Relaxed structures from a DFT study of interstitial Ti in As2Se3 (C2/m)

They can include metastable forms and reference structures, such as a clean host or a free molecule. Learned potentials proposed many of the starting structures, and made any amorphous part.

A periodic cell (As20Se30Ti, charge +3, net moment 1 μB), relaxed in HSE06:
51
Lattice="-0.8078 0 9.4708 6.8407 -9.333 0.0162 6.8407 9.333 0.0162" pbc="T T T"
Se 5.088 5.618 0.239
Se 4.972 -5.767 0.369
As 7.131 -3.674 0.363
Se 4.976 -1.645 0.406
Se 11.921 -0.024 0.386
Se 5.06 1.934 0.382
As 2.697 -1.92 1.305
As 9.528 3.795 1.292
As 9.625 0.191 1.516
As 2.768 1.697 1.501
Ti 9.608 -3.721 1.64
Se 7.077 3.811 2.706
Se 7.072 7.414 2.71
Se 7.289 -3.684 2.766
Se 7.225 -7.535 2.931
Se 7.245 0.095 2.919
Se 3.474 -3.712 3.048
Se 3.453 -0.1 3.197
Se 10.307 1.999 3.209
Se 10.472 -1.868 3.285
Se 3.609 3.781 3.293
As 8.082 5.612 4.045
As 1.204 -0.145 4.117
As 8.061 2.035 4.126
As 8.39 -1.513 4.429
As 8.372 -5.94 4.455
As 4.966 -5.598 5.437
As 4.943 -1.826 5.435
As 11.737 0.05 5.379
As 4.888 1.845 5.36
As 4.772 5.587 5.368
Se 9.422 0.064 6.103
Se 2.567 1.83 6.092
Se 2.702 -1.897 6.327
Se 9.558 3.812 6.326
Se 9.445 -3.713 6.35
Se 5.992 -3.708 6.639
Se 5.863 -7.465 6.8
Se 5.857 0.034 6.792
Se 5.69 3.69 6.809
Se 5.693 7.526 6.813
As 3.28 -3.726 7.938
As 10.313 -1.943 8.189
As 3.435 3.833 8.214
As 3.398 0.088 8.38
As 10.253 1.801 8.387
Se 7.949 5.613 9.053
Se 1.071 0.132 9.253
Se 7.914 1.777 9.269
Se 7.876 -5.557 9.408
Se 7.876 -1.855 9.378

A periodic cell (As20Se30Ti, charge +2), relaxed in HSE06:
51
Lattice="-0.8078 0 9.4708 6.8407 -9.333 0.0162 6.8407 9.333 0.0162" pbc="T T T"
Se 5.074 -5.689 0.233
Se 4.919 -1.611 0.197
Se 5.069 1.86 0.337
Se 4.925 5.619 0.343
Se 11.914 -0.074 0.361
As 6.981 -3.439 0.814
As 2.667 -1.871 1.267
As 9.615 3.807 1.298
As 2.767 1.758 1.389
As 9.604 0.086 1.526
Ti 9.346 -3.824 1.561
Se 7.216 3.764 2.668
Se 7.114 7.414 2.669
Se 7.232 -7.521 2.877
Se 7.287 0.097 2.975
Se 3.516 -3.699 3.062
Se 7.25 -3.574 3.116
Se 3.496 -0.108 3.144
Se 10.391 -1.905 3.207
Se 10.454 1.964 3.244
Se 3.591 3.788 3.166
As 1.268 -0.122 4.05
As 8.135 5.607 4.008
As 8.219 2.025 4.148
As 8.421 -5.945 4.414
As 8.408 -1.546 4.511
As 11.707 0.102 5.348
As 4.922 1.865 5.322
As 4.935 -5.558 5.447
As 4.822 5.553 5.411
As 4.917 -1.82 5.461
Se 2.594 1.846 6.066
Se 9.458 0.117 6.171
Se 9.475 -3.759 6.304
Se 2.669 -1.888 6.299
Se 9.538 3.804 6.323
Se 5.896 -7.454 6.723
Se 5.851 3.683 6.671
Se 5.908 -3.679 6.76
Se 5.784 0.073 6.814
Se 5.646 7.499 6.88
As 3.324 -3.743 8.021
As 10.349 -1.96 8.191
As 3.23 0.067 8.203
As 3.425 3.726 8.349
As 10.238 1.805 8.371
Se 7.93 5.558 9.117
Se 0.954 0.075 9.246
Se 7.992 -5.641 9.294
Se 7.948 1.81 9.266
Se 7.776 -1.816 9.489

A periodic cell (As20Se30Ti, charge +1, net moment 1 μB), relaxed in HSE06:
51
Lattice="-0.8078 0 9.4708 6.8407 -9.333 0.0162 6.8407 9.333 0.0162" pbc="T T T"
Se 5.067 -5.633 0.315
Se 5.044 -1.879 0.26
Se 11.922 0.027 0.285
Se 5.036 1.9 0.339
Se 4.995 5.552 0.311
As 9.556 -3.688 0.983
As 2.732 1.766 1.315
As 9.612 3.712 1.263
As 2.774 -1.931 1.373
As 9.685 -0.011 1.478
Se 6.777 -3.475 2.603
Se 7.087 0.16 2.658
Se 7.18 7.399 2.691
Se 7.111 -7.575 2.797
Se 7.127 3.742 2.756
Se 10.644 -1.778 3.143
Se 3.505 0.017 3.189
Se 3.493 -3.704 3.279
Se 10.317 1.813 3.3
Se 3.461 3.636 3.37
Ti 9.029 -3.484 3.549
As 1.249 -0.106 4.036
As 8.038 1.895 4.082
As 8.092 5.565 4.107
As 7.174 -1.763 4.169
As 8.152 -6.03 4.367
As 4.744 -1.856 5.341
As 4.813 -5.579 5.385
As 11.611 0.025 5.362
As 4.77 1.843 5.503
As 4.979 5.569 5.479
Se 9.52 -3.668 6.125
Se 9.44 3.741 6.293
Se 9.423 -0.013 6.382
Se 2.542 1.788 6.387
Se 2.43 -1.875 6.51
Se 5.785 -7.438 6.709
Se 5.758 -3.661 6.672
Se 5.709 -0.051 6.791
Se 5.782 7.518 6.754
Se 5.781 3.682 6.888
As 3.341 -3.688 8.111
As 10.235 -1.677 8.074
As 3.282 -0.148 8.14
As 10.248 1.916 8.227
As 3.449 3.632 8.263
Se 7.882 -5.578 9.227
Se 7.92 -1.831 9.155
Se 7.949 1.903 9.244
Se 1.017 -0.015 9.276
Se 7.919 5.57 9.282

A periodic cell (As20Se30Ti), relaxed in HSE06:
51
Lattice="-0.8078 0 9.4708 6.8407 -9.333 0.0162 6.8407 9.333 0.0162" pbc="T T T"
Se 4.995 -5.629 0.21
Se 4.994 -1.835 0.209
Se 11.921 -0.053 0.245
Se 5.084 1.924 0.224
Se 5.115 5.602 0.286
As 9.681 -3.733 0.962
As 2.694 -1.861 1.21
As 9.534 3.729 1.229
As 9.688 -0.265 1.383
As 2.855 2.131 1.362
Se 6.82 -3.735 2.558
Se 7.095 -7.461 2.894
Se 7.092 -0.01 2.898
Se 7.252 3.623 2.919
Se 7.25 7.577 2.919
Se 10.571 -1.789 3.134
Se 3.736 3.654 3.118
Se 3.576 -3.733 3.283
Se 3.598 0.024 3.443
Ti 9.179 -3.738 3.527
Se 10.437 1.836 3.456
As 8.241 5.599 4.19
As 7.24 -5.453 4.271
As 7.24 -2.02 4.274
As 1.304 0.064 4.266
As 8.148 1.802 4.282
As 4.569 1.611 5.141
As 11.412 0.249 5.162
As 4.707 -5.555 5.294
As 4.707 -1.918 5.294
As 5.349 5.602 5.619
Se 9.835 -3.731 5.959
Se 9.363 -0.059 6.339
Se 2.525 1.928 6.32
Se 2.387 -1.894 6.427
Se 9.229 3.758 6.442
Se 5.666 -7.389 6.621
Se 5.663 -0.083 6.62
Se 5.602 -3.736 6.801
Se 5.869 3.673 7.003
Se 5.86 7.537 7.001
As 3.329 -3.736 8.039
As 3.674 3.623 8.043
As 10.509 -1.754 8.065
As 3.218 -0.108 8.078
As 10.058 1.971 8.099
Se 1.002 -0.071 9.225
Se 7.842 1.938 9.24
Se 7.856 -5.604 9.297
Se 7.852 -1.867 9.298
Se 7.769 5.6 9.416

A periodic cell (As20Se30Ti, charge -1, net moment 1 μB), relaxed in HSE06:
51
Lattice="-0.8078 0 9.4708 6.8407 -9.333 0.0162 6.8407 9.333 0.0162" pbc="T T T"
Se 5.043 5.601 0.08
Se 5.07 -5.602 0.16
Se 5.073 -1.863 0.156
Se 11.88 0.008 0.2
Se 5.041 1.86 0.181
As 9.68 -3.73 1.126
As 2.7 -1.9 1.35
As 9.676 -0.1 1.37
As 2.842 1.979 1.358
As 9.547 3.77 1.372
Se 7.342 3.679 2.78
Se 7.344 7.518 2.776
Se 7.2 -7.421 2.875
Se 7.047 -3.736 2.921
Se 7.198 -0.048 2.875
Se 10.796 -1.801 3.139
Se 3.951 3.667 3.121
Se 3.605 -3.736 3.223
Se 3.617 0.012 3.337
Se 10.459 1.851 3.35
Ti 9.575 -3.729 3.959
As 1.374 0.042 4.17
As 8.216 1.822 4.187
As 8.255 5.596 4.217
As 7.56 -5.584 4.455
As 7.563 -1.886 4.455
As 5.204 5.601 4.93
As 11.424 0.024 5.233
As 4.581 1.837 5.215
As 4.698 -5.644 5.374
As 4.702 -1.824 5.373
Se 9.256 -0.061 6.237
Se 2.415 1.925 6.221
Se 2.436 -1.872 6.306
Se 9.273 3.738 6.321
Se 9.008 -3.736 6.427
Se 5.531 3.825 6.624
Se 5.531 7.371 6.625
Se 5.638 -7.494 6.708
Se 5.638 0.028 6.706
Se 5.544 -3.735 6.824
As 10.158 -1.926 7.887
As 3.324 3.788 7.877
As 3.321 -3.731 8.019
As 3.346 -0.028 8.253
As 10.192 1.891 8.272
Se 7.82 -5.584 9.407
Se 7.819 -1.882 9.403
Se 1.038 -0.003 9.35
Se 7.881 1.862 9.368
Se 7.758 5.597 9.447

A periodic cell (As20Se30Ti, charge +3, net moment 1 μB), relaxed in HSE06:
51
Lattice="-0.8078 0 9.4708 6.8407 -9.333 0.0162 6.8407 9.333 0.0162" pbc="T T T"
Se 5.095 5.619 0.225
Se 4.956 -5.747 0.353
As 7.139 -3.716 0.384
Se 4.963 -1.677 0.357
Se 11.91 -0.007 0.389
Se 5.063 1.911 0.367
As 2.682 -1.912 1.295
As 9.511 3.81 1.304
As 9.627 0.197 1.512
As 2.783 1.7 1.493
Ti 9.618 -3.715 1.638
Se 7.082 3.808 2.717
Se 7.086 7.425 2.719
Se 7.292 -3.716 2.785
Se 7.234 -7.532 2.925
Se 7.235 0.101 2.925
Se 3.481 -3.714 3.047
Se 3.478 -0.096 3.184
Se 10.317 1.999 3.196
Se 10.469 -1.866 3.295
Se 3.628 3.77 3.28
As 1.236 -0.133 4.117
As 8.076 2.035 4.132
As 8.097 5.616 4.053
As 8.383 -5.933 4.429
As 8.383 -1.499 4.432
As 4.945 -5.6 5.442
As 4.941 -1.831 5.439
As 11.737 0.054 5.378
As 4.893 1.85 5.361
As 4.785 5.616 5.379
Se 9.421 0.064 6.107
Se 2.576 1.84 6.093
Se 2.695 -1.903 6.308
Se 9.539 3.805 6.324
Se 9.453 -3.711 6.358
Se 5.965 -3.715 6.661
Se 5.846 -7.465 6.807
Se 5.846 0.034 6.803
Se 5.696 3.7 6.817
Se 5.7 7.535 6.815
As 3.272 -3.721 7.959
As 10.298 -1.933 8.204
As 3.454 3.832 8.19
As 3.389 0.08 8.358
As 10.234 1.818 8.379
Se 7.925 5.619 9.059
Se 1.065 0.124 9.252
Se 7.906 1.781 9.272
Se 7.876 -5.568 9.385
Se 7.878 -1.867 9.379

A periodic cell (As20Se30Ti, charge +2, net moment 2 μB), relaxed in HSE06:
51
Lattice="-0.8078 0 9.4708 6.8407 -9.333 0.0162 6.8407 9.333 0.0162" pbc="T T T"
Se 5.155 -5.765 0.19
Se 5.157 -1.661 0.191
Se 5.016 1.963 0.344
Se 11.855 -0.06 0.367
Se 4.794 5.617 0.403
As 6.542 -3.712 1.039
As 2.835 -1.877 1.251
As 9.669 3.777 1.265
Ti 9.207 -3.716 1.491
As 9.584 0.073 1.466
As 2.742 1.827 1.451
Se 7.248 3.801 2.573
Se 7.251 7.432 2.578
Se 7.227 -7.533 2.948
Se 7.224 0.098 2.953
Se 3.565 -3.717 3.127
Se 10.314 -1.912 3.14
Se 3.562 -0.018 3.147
Se 3.472 3.816 3.128
Se 7.26 -3.718 3.218
Se 10.4 1.914 3.154
As 8.161 5.615 3.974
As 1.334 -0.132 4.052
As 8.171 2.031 4.063
As 8.383 -5.937 4.508
As 8.387 -1.497 4.511
As 4.965 -5.618 5.444
As 4.959 -1.814 5.44
As 11.773 -0.021 5.404
As 4.927 1.921 5.389
As 4.894 5.618 5.479
Se 9.464 0.086 6.185
Se 2.618 1.817 6.172
Se 9.482 -3.711 6.263
Se 2.721 -1.875 6.315
Se 9.565 3.775 6.334
Se 5.941 -3.716 6.713
Se 5.883 -7.526 6.77
Se 5.877 0.091 6.77
Se 5.798 3.738 6.821
Se 5.805 7.496 6.818
As 3.361 -3.719 7.952
As 3.33 0.139 8.232
As 10.131 -1.905 8.34
As 10.175 1.761 8.253
As 3.289 3.801 8.328
Se 8.008 5.618 9.116
Se 1.083 0.015 9.224
Se 7.925 1.888 9.236
Se 7.838 -5.602 9.308
Se 7.842 -1.842 9.296

A periodic cell (As20Se30Ti, charge +1, net moment 3 μB), relaxed in HSE06:
51
Lattice="-0.8078 0 9.4708 6.8407 -9.333 0.0162 6.8407 9.333 0.0162" pbc="T T T"
Se 4.974 1.9 0.331
Se 4.867 -5.63 0.389
Se 4.867 -1.834 0.386
Se 11.814 -0.032 0.356
As 9.306 -3.735 1.229
As 2.463 -1.922 1.306
As 9.302 3.792 1.325
As 9.56 0.076 1.376
As 2.72 1.793 1.354
Ti 4.86 5.6 2.536
Se 7.372 -3.735 2.732
Se 6.913 3.83 2.658
Se 6.913 7.377 2.659
Se 7.161 -7.413 2.98
Se 7.159 -0.054 2.986
Se 3.282 -3.733 3.081
Se 3.413 -0.093 3.099
Se 10.254 1.959 3.113
Se 10.429 -1.632 3.281
Se 3.589 3.496 3.261
As 7.868 5.602 3.984
As 8.248 -5.603 4.258
As 8.244 -1.868 4.257
As 1.389 0.214 4.336
As 8.235 1.648 4.36
As 11.658 0.221 5.314
As 4.815 1.646 5.299
As 4.957 -5.499 5.509
As 4.958 -1.966 5.508
As 5.009 5.6 5.458
Se 9.331 0.121 6.096
Se 2.49 1.746 6.083
Se 9.59 -3.733 6.157
Se 2.69 -1.93 6.325
Se 9.53 3.795 6.343
Se 5.706 3.424 6.661
Se 5.707 7.778 6.661
Se 5.792 -7.385 6.785
Se 5.79 -0.082 6.787
Se 5.893 -3.733 6.912
As 10.288 -1.852 8.203
As 3.236 -0.156 8.204
As 10.079 2.023 8.226
As 3.449 3.718 8.179
As 3.32 -3.734 8.256
Se 7.83 5.601 9.049
Se 0.967 0.01 9.122
Se 7.81 1.855 9.142
Se 7.882 -5.533 9.26
Se 7.882 -1.938 9.261
Se 4.52 5.601 9.406

A periodic cell (As20Se30Ti, charge +4), relaxed in DD-RSH-CAM:
51
Lattice="-0.8078 0 9.4708 6.8407 -9.333 0.0162 6.8407 9.333 0.0162" pbc="T T T"
Se 4.926 -5.711 0.309
As 7.075 -3.714 0.254
Se 4.934 -1.715 0.313
Se 5.073 1.87 0.339
Se 5.037 5.616 0.273
Se 11.919 0.034 0.36
As 2.633 -1.929 1.322
As 9.463 3.822 1.332
As 9.639 0.242 1.512
As 2.795 1.655 1.497
Ti 9.604 -3.716 1.624
Se 7.37 -3.714 2.746
Se 7.112 3.8 2.744
Se 7.113 7.433 2.746
Se 7.248 -7.512 2.931
Se 7.249 0.076 2.931
Se 3.497 -3.718 3.071
Se 10.519 -1.897 3.226
Se 3.512 -0.093 3.173
Se 10.351 1.994 3.185
Se 3.675 3.801 3.212
As 1.262 -0.109 4.142
As 8.132 5.617 4.114
As 8.102 2.006 4.155
As 8.408 -5.876 4.376
As 8.412 -1.559 4.377
As 11.741 0.049 5.399
As 4.897 1.852 5.383
As 4.828 5.616 5.398
As 4.932 -5.604 5.481
As 4.927 -1.827 5.477
Se 9.414 0.015 6.119
Se 2.568 1.887 6.104
Se 2.665 -1.887 6.275
Se 9.509 3.788 6.292
Se 9.48 -3.712 6.351
Se 5.976 -3.715 6.705
Se 5.834 0.038 6.849
Se 5.708 7.529 6.85
Se 5.836 -7.471 6.851
Se 5.704 3.705 6.851
As 3.231 -3.721 8
As 10.301 -1.922 8.185
As 3.454 3.819 8.17
As 3.361 0.065 8.319
As 10.205 1.833 8.336
Se 7.868 5.618 9.095
Se 1.032 0.103 9.278
Se 7.87 1.798 9.294
Se 7.879 -5.527 9.409
Se 7.884 -1.909 9.4

A periodic cell (As20Se30Ti, charge +3, net moment 1 μB), relaxed in DD-RSH-CAM:
51
Lattice="-0.8078 0 9.4708 6.8407 -9.333 0.0162 6.8407 9.333 0.0162" pbc="T T T"
Se 5.127 5.615 0.227
Se 4.946 -5.724 0.317
Se 4.944 -1.695 0.348
As 7.096 -3.648 0.373
Se 11.923 -0.005 0.36
Se 5.062 1.909 0.353
As 2.64 -1.913 1.33
As 9.485 3.793 1.32
As 9.617 0.181 1.504
As 2.758 1.714 1.48
Ti 9.677 -3.721 1.631
Se 7.102 3.793 2.729
Se 7.1 7.424 2.727
Se 7.328 -3.677 2.786
Se 7.238 -7.51 2.935
Se 7.258 0.071 2.921
Se 3.484 -3.716 3.084
Se 3.49 -0.086 3.168
Se 10.346 1.982 3.185
Se 10.508 -1.852 3.267
Se 3.643 3.76 3.28
As 1.253 -0.113 4.132
As 8.104 2.001 4.148
As 8.106 5.607 4.091
As 8.383 -5.899 4.448
As 8.396 -1.562 4.407
As 4.933 -5.594 5.447
As 4.907 -1.828 5.44
As 11.729 0.072 5.388
As 4.892 1.832 5.358
As 4.807 5.586 5.385
Se 9.411 0.058 6.117
Se 2.565 1.836 6.098
Se 9.462 -3.714 6.335
Se 2.661 -1.884 6.307
Se 9.519 3.796 6.311
Se 5.943 -3.703 6.672
Se 5.85 -7.451 6.829
Se 5.843 0.021 6.818
Se 5.703 3.683 6.808
Se 5.708 7.532 6.822
As 3.264 -3.729 8.009
As 10.345 -1.93 8.183
As 3.449 3.82 8.211
As 3.37 0.062 8.329
As 10.215 1.822 8.344
Se 7.893 5.61 9.093
Se 1.042 0.104 9.255
Se 7.886 1.797 9.273
Se 7.885 -5.539 9.394
Se 7.871 -1.862 9.358

A periodic cell (As20Se30Ti, charge +2), relaxed in DD-RSH-CAM:
51
Lattice="-0.8078 0 9.4708 6.8407 -9.333 0.0162 6.8407 9.333 0.0162" pbc="T T T"
Se 5.077 -5.655 0.228
Se 4.924 -1.627 0.175
Se 5.069 1.851 0.323
Se 11.916 -0.067 0.357
Se 4.927 5.613 0.351
As 6.971 -3.423 0.824
As 2.652 -1.867 1.271
As 9.603 3.807 1.311
As 2.768 1.756 1.382
As 9.605 0.079 1.519
Ti 9.365 -3.837 1.553
Se 7.222 3.755 2.67
Se 7.126 7.422 2.664
Se 7.244 -7.512 2.862
Se 7.293 0.096 2.971
Se 3.517 -3.696 3.078
Se 7.264 -3.588 3.123
Se 10.396 -1.917 3.214
Se 3.506 -0.097 3.158
Se 3.608 3.786 3.165
Se 10.459 1.947 3.255
As 8.137 5.606 4.024
As 1.274 -0.105 4.07
As 8.221 2.012 4.175
As 8.421 -5.919 4.397
As 8.402 -1.561 4.503
As 4.908 1.862 5.341
As 4.922 -5.561 5.435
As 4.908 -1.822 5.447
As 11.703 0.095 5.352
As 4.832 5.56 5.408
Se 2.582 1.869 6.083
Se 9.456 0.098 6.181
Se 9.469 -3.756 6.299
Se 2.655 -1.878 6.277
Se 9.524 3.792 6.318
Se 5.886 -7.45 6.728
Se 5.861 3.688 6.692
Se 5.894 -3.68 6.773
Se 5.775 0.064 6.826
Se 5.65 7.494 6.89
As 3.331 -3.731 8.024
As 10.346 -1.955 8.197
As 3.225 0.072 8.165
As 10.239 1.809 8.338
As 3.432 3.722 8.334
Se 7.921 5.567 9.129
Se 0.947 0.069 9.235
Se 7.983 -5.644 9.295
Se 7.947 1.816 9.262
Se 7.801 -1.833 9.478

A periodic cell (As20Se30Ti, charge +1, net moment 1 μB), relaxed in DD-RSH-CAM:
51
Lattice="-0.8078 0 9.4708 6.8407 -9.333 0.0162 6.8407 9.333 0.0162" pbc="T T T"
Se 5.068 -5.617 0.306
Se 5.038 -1.879 0.264
Se 11.925 0.033 0.277
Se 5.035 1.891 0.335
Se 5.028 5.558 0.312
As 9.57 -3.679 0.992
As 2.712 1.778 1.32
As 9.61 3.715 1.279
As 2.755 -1.921 1.378
As 9.676 -0.003 1.453
Se 6.785 -3.494 2.6
Se 7.085 0.149 2.65
Se 7.179 7.397 2.71
Se 7.108 -7.562 2.775
Se 7.132 3.744 2.76
Se 10.65 -1.778 3.16
Se 3.501 0.024 3.211
Se 3.508 -3.716 3.276
Se 10.33 1.81 3.303
Se 3.462 3.638 3.368
Ti 9.031 -3.49 3.556
As 1.242 -0.1 4.058
As 8.044 1.889 4.088
As 8.11 5.561 4.131
As 7.177 -1.775 4.173
As 8.143 -6.025 4.367
As 4.708 -1.862 5.325
As 4.81 -5.584 5.379
As 11.609 0.026 5.352
As 4.773 1.843 5.489
As 5.009 5.568 5.472
Se 9.531 -3.672 6.115
Se 9.426 3.746 6.286
Se 9.421 -0.011 6.378
Se 2.54 1.799 6.386
Se 2.402 -1.869 6.501
Se 5.788 -7.434 6.714
Se 5.735 -3.66 6.678
Se 5.69 -0.06 6.778
Se 5.788 7.518 6.77
Se 5.788 3.675 6.9
As 3.34 -3.691 8.114
As 10.257 -1.7 8.068
As 3.283 -0.14 8.143
As 10.258 1.915 8.201
As 3.451 3.634 8.25
Se 7.888 -5.58 9.227
Se 7.92 -1.824 9.156
Se 7.952 1.892 9.248
Se 1.006 -0.013 9.276
Se 7.911 5.572 9.288

A periodic cell (As20Se30Ti), relaxed in DD-RSH-CAM:
51
Lattice="-0.8078 0 9.4708 6.8407 -9.333 0.0162 6.8407 9.333 0.0162" pbc="T T T"
Se 4.995 -5.621 0.201
Se 4.993 -1.844 0.2
Se 11.92 -0.031 0.236
Se 5.083 1.9 0.216
Se 5.117 5.6 0.27
As 9.677 -3.73 0.973
As 2.68 -1.858 1.249
As 9.521 3.726 1.267
As 9.664 -0.223 1.411
As 2.827 2.087 1.393
Se 6.825 -3.734 2.558
Se 7.122 -7.445 2.871
Se 7.12 -0.024 2.873
Se 7.255 3.634 2.921
Se 7.253 7.564 2.924
Se 10.59 -1.796 3.14
Se 3.753 3.661 3.124
Se 3.6 -3.733 3.288
Se 3.627 0.039 3.415
Se 10.466 1.821 3.425
Ti 9.183 -3.737 3.538
As 8.258 5.6 4.224
As 7.251 -5.457 4.276
As 7.252 -2.013 4.278
As 1.341 0.05 4.252
As 8.184 1.815 4.267
As 11.432 0.204 5.184
As 4.587 1.657 5.163
As 4.686 -5.57 5.279
As 4.687 -1.899 5.278
As 5.324 5.6 5.615
Se 9.801 -3.732 5.98
Se 9.352 -0.066 6.326
Se 2.51 1.934 6.307
Se 2.369 -1.881 6.393
Se 9.211 3.744 6.41
Se 5.658 -7.401 6.637
Se 5.652 -0.068 6.639
Se 5.586 -3.734 6.775
Se 5.86 3.641 6.975
Se 5.855 7.565 6.973
As 3.317 -3.737 8.042
As 3.637 3.62 8.046
As 10.473 -1.751 8.065
As 3.234 -0.075 8.097
As 10.077 1.942 8.115
Se 0.992 -0.057 9.249
Se 7.87 -5.609 9.289
Se 7.864 -1.861 9.285
Se 7.836 1.922 9.264
Se 7.764 5.6 9.422

A periodic cell (As20Se30Ti, charge -1, net moment 1 μB), relaxed in DD-RSH-CAM:
51
Lattice="-0.8078 0 9.4708 6.8407 -9.333 0.0162 6.8407 9.333 0.0162" pbc="T T T"
Se 5.084 -5.601 0.144
Se 5.083 -1.867 0.138
Se 5.045 5.6 0.089
Se 11.88 -0.008 0.169
Se 5.042 1.879 0.152
As 9.674 -3.731 1.151
As 2.703 -1.891 1.349
As 9.645 -0.081 1.372
As 2.811 1.955 1.356
As 9.549 3.761 1.366
Se 7.346 3.677 2.768
Se 7.346 7.519 2.763
Se 7.217 -7.431 2.865
Se 7.056 -3.735 2.948
Se 7.215 -0.038 2.864
Se 3.961 3.68 3.143
Se 3.61 -3.736 3.214
Se 10.803 -1.813 3.16
Se 3.643 0.005 3.314
Se 10.484 1.86 3.327
Ti 9.549 -3.731 3.997
As 1.399 0.028 4.172
As 8.243 1.836 4.189
As 8.247 5.598 4.207
As 7.573 -5.607 4.483
As 7.577 -1.861 4.484
As 5.181 5.6 4.936
As 11.419 -0.011 5.224
As 4.577 1.874 5.207
As 4.701 -5.643 5.362
As 4.705 -1.825 5.358
Se 9.244 -0.055 6.238
Se 2.402 1.919 6.221
Se 2.428 -1.866 6.3
Se 9.263 3.732 6.311
Se 8.969 -3.735 6.426
Se 5.538 3.808 6.638
Se 5.535 7.391 6.637
Se 5.628 -7.489 6.721
Se 5.625 0.023 6.72
Se 5.551 -3.734 6.824
As 10.157 -1.909 7.922
As 3.321 3.771 7.908
As 3.334 -3.734 8.026
As 3.358 -0.023 8.213
As 10.201 1.888 8.232
Se 7.811 -5.59 9.408
Se 7.809 -1.878 9.405
Se 1.023 0.017 9.356
Se 7.865 1.844 9.373
Se 7.758 5.598 9.444

A periodic cell (As20Se30Ti, charge -2), relaxed in DD-RSH-CAM:
51
Lattice="-0.8078 0 9.4708 6.8407 -9.333 0.0162 6.8407 9.333 0.0162" pbc="T T T"
Se 5.16 5.6 0.109
Se 5.064 -5.612 0.168
Se 5.064 -1.854 0.166
Se 11.944 -0.048 0.181
Se 5.1 1.918 0.164
As 9.793 -3.731 1.215
As 2.772 -1.883 1.318
As 9.689 -0.082 1.348
As 2.853 1.952 1.33
As 9.613 3.75 1.335
Se 7.041 -3.736 2.697
Se 7.232 -7.458 2.848
Se 7.236 -0.011 2.846
Se 7.309 3.643 2.821
Se 7.312 7.554 2.818
Se 10.611 -1.906 3.241
Se 3.773 3.772 3.225
Se 3.594 -3.734 3.256
Se 3.695 0.006 3.296
Se 10.535 1.858 3.311
As 8.189 5.599 4.144
As 1.481 0.013 4.192
As 8.324 1.855 4.211
As 7.314 -5.539 4.347
Ti 9.309 -3.734 4.345
As 7.314 -1.931 4.344
As 5.001 5.598 4.845
As 4.719 -5.652 5.272
As 4.717 -1.817 5.269
As 11.505 -0.066 5.276
As 4.664 1.928 5.259
Se 2.486 1.914 6.248
Se 9.329 -0.048 6.266
Se 2.338 -1.841 6.401
Se 9.178 3.705 6.416
Se 5.591 3.806 6.622
Se 5.591 7.391 6.622
Se 5.677 -7.448 6.672
Se 8.837 -3.733 6.673
Se 5.675 -0.018 6.671
Se 5.517 -3.734 6.751
As 3.266 -3.734 7.932
As 10.251 -1.87 8.017
As 3.406 3.739 7.995
As 3.352 -0.047 8.131
As 10.194 1.91 8.15
Se 1.066 0.025 9.336
Se 7.912 -5.636 9.354
Se 7.91 -1.834 9.354
Se 7.905 1.837 9.351
Se 7.777 5.598 9.436

A periodic cell (As20Se30Ti, charge +3, net moment 1 μB), relaxed in DD-RSH-CAM:
51
Lattice="-0.8078 0 9.4708 6.8407 -9.333 0.0162 6.8407 9.333 0.0162" pbc="T T T"
Se 5.124 5.616 0.225
Se 4.934 -5.711 0.325
Se 4.942 -1.714 0.329
Se 5.065 1.896 0.347
As 7.126 -3.716 0.369
Se 11.914 0.01 0.37
As 2.644 -1.912 1.316
As 9.472 3.808 1.325
As 9.618 0.191 1.503
As 2.772 1.709 1.485
Ti 9.673 -3.714 1.632
Se 7.101 3.802 2.741
Se 7.102 7.432 2.743
Se 7.333 -3.714 2.792
Se 7.24 -7.507 2.922
Se 7.241 0.075 2.922
Se 3.485 -3.717 3.077
Se 3.493 -0.086 3.17
Se 10.332 1.989 3.183
Se 10.499 -1.858 3.288
Se 3.66 3.761 3.274
As 1.252 -0.103 4.138
As 8.117 5.617 4.103
As 8.092 2.003 4.153
As 8.378 -5.879 4.404
As 8.38 -1.552 4.409
As 11.727 0.067 5.385
As 4.885 1.836 5.368
As 4.807 5.616 5.37
As 4.93 -5.596 5.456
As 4.926 -1.835 5.452
Se 9.408 0.052 6.113
Se 2.564 1.854 6.098
Se 9.466 -3.711 6.341
Se 2.669 -1.891 6.285
Se 9.512 3.793 6.303
Se 5.953 -3.714 6.69
Se 5.839 -7.453 6.835
Se 5.837 0.023 6.831
Se 5.711 3.697 6.81
Se 5.714 7.537 6.808
As 3.256 -3.72 8.003
As 10.318 -1.932 8.189
As 3.468 3.832 8.174
As 3.375 0.067 8.324
As 10.22 1.831 8.343
Se 7.884 5.618 9.082
Se 1.048 0.11 9.262
Se 7.886 1.792 9.28
Se 7.881 -5.553 9.368
Se 7.887 -1.882 9.366

A periodic cell (As20Se30Ti, charge +2, net moment 2 μB), relaxed in DD-RSH-CAM:
51
Lattice="-0.8078 0 9.4708 6.8407 -9.333 0.0162 6.8407 9.333 0.0162" pbc="T T T"
Se 5.151 -5.733 0.185
Se 5.151 -1.694 0.185
Se 5.024 1.956 0.338
Se 11.864 -0.053 0.362
Se 4.801 5.617 0.41
As 6.544 -3.711 1.051
As 2.81 -1.877 1.267
As 9.646 3.777 1.282
As 2.739 1.835 1.446
Ti 9.231 -3.715 1.506
As 9.581 0.066 1.46
Se 7.244 3.791 2.581
Se 7.246 7.441 2.588
Se 7.228 -7.513 2.928
Se 7.225 0.077 2.933
Se 3.569 -3.718 3.137
Se 10.336 -1.913 3.148
Se 3.493 3.818 3.135
Se 7.275 -3.718 3.22
Se 3.567 -0.015 3.162
Se 10.403 1.912 3.169
As 8.16 5.614 3.985
As 1.331 -0.107 4.063
As 8.168 2.005 4.074
As 8.38 -5.912 4.497
As 8.386 -1.523 4.5
As 4.953 -5.617 5.436
As 4.944 -1.815 5.431
As 11.774 -0.012 5.405
As 4.926 1.913 5.388
As 4.898 5.617 5.459
Se 9.469 0.081 6.199
Se 2.621 1.821 6.185
Se 9.477 -3.711 6.257
Se 2.697 -1.868 6.296
Se 9.544 3.766 6.314
Se 5.923 -3.715 6.731
Se 5.879 -7.517 6.78
Se 5.872 0.084 6.777
Se 5.807 3.741 6.815
Se 5.814 7.492 6.813
As 3.366 -3.72 7.961
As 3.332 0.13 8.211
As 10.178 1.77 8.232
As 10.15 -1.904 8.328
As 3.309 3.801 8.315
Se 7.993 5.618 9.127
Se 1.077 0.016 9.224
Se 7.92 1.887 9.235
Se 7.843 -5.59 9.307
Se 7.848 -1.851 9.296
